Relaxed structures: MoVS4

In MoVS4, every Mo atom was replaced by Sn, W or Re. Each began in the structure of MoVS4, and the atoms and the lattice relaxed within its symmetry.

SnVS4 (P-3m1), spin-polarized, relaxed in PBE+D3(BJ) (GPAW):
{"group": "P-3m1", "cell": {"a": 3.394, "c": 22.825}, "sites": [["S", "2d", "1/3", "2/3", 0.0597], ["S", "2d", "1/3", "2/3", 0.2037], ["S", "2d", "1/3", "2/3", 0.5588], ["S", "2d", "1/3", "2/3", 0.682], ["Sn", "2d", "1/3", "2/3", 0.8685], ["V", "2d", "1/3", "2/3", 0.3795]]}
